Relaxed structures: CrMo2SiN2

In CrMo2SiN2, every Cr atom was replaced by Ti, V or W. Each began in the structure of CrMo2SiN2, and the atoms and the lattice relaxed within its symmetry.

CrMo2SiN2 (P4mm), unstable to distortion according to a learned potential, relaxed in PBEsol (VASP):
{"group": "P4mm", "cell": {"a": 2.86, "c": 7.889}, "sites": [["Cr", "1a", 0, 0, 0.4023], ["Mo", "1a", 0, 0, 0.799], ["Mo", "1b", 0.5, 0.5, 0.1797], ["N", "1a", 0, 0, 0.152], ["N", "1b", 0.5, 0.5, 0.9045], ["Si", "1b", 0.5, 0.5, 0.5625]]}

CrMo2SiN2 (P4mm), unstable to distortion according to a learned potential, relaxed in BEEF-vdW (VASP):
{"group": "P4mm", "cell": {"a": 2.886, "c": 8.011}, "sites": [["Cr", "1a", 0, 0, 0.4033], ["Mo", "1a", 0, 0, 0.7958], ["Mo", "1b", 0.5, 0.5, 0.1812], ["N", "1a", 0, 0, 0.1535], ["N", "1b", 0.5, 0.5, 0.9046], ["Si", "1b", 0.5, 0.5, 0.5617]]}

TiMo2SiN2 (P4mm), unstable to distortion according to a learned potential, relaxed in PBEsol (VASP):
{"group": "P4mm", "cell": {"a": 2.842, "c": 8.775}, "sites": [["Mo", "1a", 0, 0, 0.8072], ["Mo", "1b", 0.5, 0.5, 0.1571], ["N", "1a", 0, 0, 0.1451], ["N", "1b", 0.5, 0.5, 0.9052], ["Si", "1b", 0.5, 0.5, 0.5941], ["Ti", "1a", 0, 0, 0.3913]]}

TiMo2SiN2 (P4mm), unstable to distortion according to a learned potential, relaxed in BEEF-vdW (VASP):
{"group": "P4mm", "cell": {"a": 2.868, "c": 8.904}, "sites": [["Mo", "1a", 0, 0, 0.804], ["Mo", "1b", 0.5, 0.5, 0.1591], ["N", "1a", 0, 0, 0.1465], ["N", "1b", 0.5, 0.5, 0.9047], ["Si", "1b", 0.5, 0.5, 0.5931], ["Ti", "1a", 0, 0, 0.3926]]}

VMo2SiN2 (P4mm), unstable to distortion according to a learned potential, relaxed in PBEsol (VASP):
{"group": "P4mm", "cell": {"a": 2.871, "c": 8.076}, "sites": [["Mo", "1a", 0, 0, 0.8023], ["Mo", "1b", 0.5, 0.5, 0.1743], ["N", "1a", 0, 0, 0.1489], ["N", "1b", 0.5, 0.5, 0.9047], ["Si", "1b", 0.5, 0.5, 0.5711], ["V", "1a", 0, 0, 0.3988]]}

VMo2SiN2 (P4mm), unstable to distortion according to a learned potential, relaxed in BEEF-vdW (VASP):
{"group": "P4mm", "cell": {"a": 2.896, "c": 8.211}, "sites": [["Mo", "1a", 0, 0, 0.7986], ["Mo", "1b", 0.5, 0.5, 0.1759], ["N", "1a", 0, 0, 0.1509], ["N", "1b", 0.5, 0.5, 0.9046], ["Si", "1b", 0.5, 0.5, 0.5703], ["V", "1a", 0, 0, 0.3997]]}

WMo2SiN2 (P4mm), unstable to distortion according to a learned potential, relaxed in PBEsol (VASP):
{"group": "P4mm", "cell": {"a": 2.875, "c": 8.437}, "sites": [["Mo", "1a", 0, 0, 0.8073], ["Mo", "1b", 0.5, 0.5, 0.1637], ["N", "1a", 0, 0, 0.1419], ["N", "1b", 0.5, 0.5, 0.9048], ["Si", "1b", 0.5, 0.5, 0.5887], ["W", "1a", 0, 0, 0.3935]]}

WMo2SiN2 (P4mm), unstable to distortion according to a learned potential, relaxed in BEEF-vdW (VASP):
{"group": "P4mm", "cell": {"a": 2.904, "c": 8.532}, "sites": [["Mo", "1a", 0, 0, 0.8036], ["Mo", "1b", 0.5, 0.5, 0.1659], ["N", "1a", 0, 0, 0.1438], ["N", "1b", 0.5, 0.5, 0.9042], ["Si", "1b", 0.5, 0.5, 0.5875], ["W", "1a", 0, 0, 0.395]]}

TiMo2SiN2 (P4mm), held on the lattice of CrMo2SiN2, relaxed in r2SCAN (VASP):
{"group": "P4mm", "cell": {"a": 2.871, "c": 7.95}, "sites": [["Mo", "1a", 0, 0, 0.817], ["Mo", "1b", 0.5, 0.5, 0.1661], ["N", "1a", 0, 0, 0.1218], ["N", "1b", 0.5, 0.5, 0.8985], ["Si", "1b", 0.5, 0.5, 0.5983], ["Ti", "1a", 0, 0, 0.3983]]}

TiMo2SiN2 (P4mm), held on the lattice of CrMo2SiN2, relaxed in PBEsol (VASP):
{"group": "P4mm", "cell": {"a": 2.86, "c": 7.889}, "sites": [["Mo", "1a", 0, 0, 0.8181], ["Mo", "1b", 0.5, 0.5, 0.1656], ["N", "1a", 0, 0, 0.1222], ["N", "1b", 0.5, 0.5, 0.8996], ["Si", "1b", 0.5, 0.5, 0.5966], ["Ti", "1a", 0, 0, 0.3979]]}

TiMo2SiN2 (P4mm), held on the lattice of CrMo2SiN2, relaxed in BEEF-vdW (VASP):
{"group": "P4mm", "cell": {"a": 2.886, "c": 8.011}, "sites": [["Mo", "1a", 0, 0, 0.813], ["Mo", "1b", 0.5, 0.5, 0.1666], ["N", "1a", 0, 0, 0.1265], ["N", "1b", 0.5, 0.5, 0.8993], ["Si", "1b", 0.5, 0.5, 0.5952], ["Ti", "1a", 0, 0, 0.3993]]}
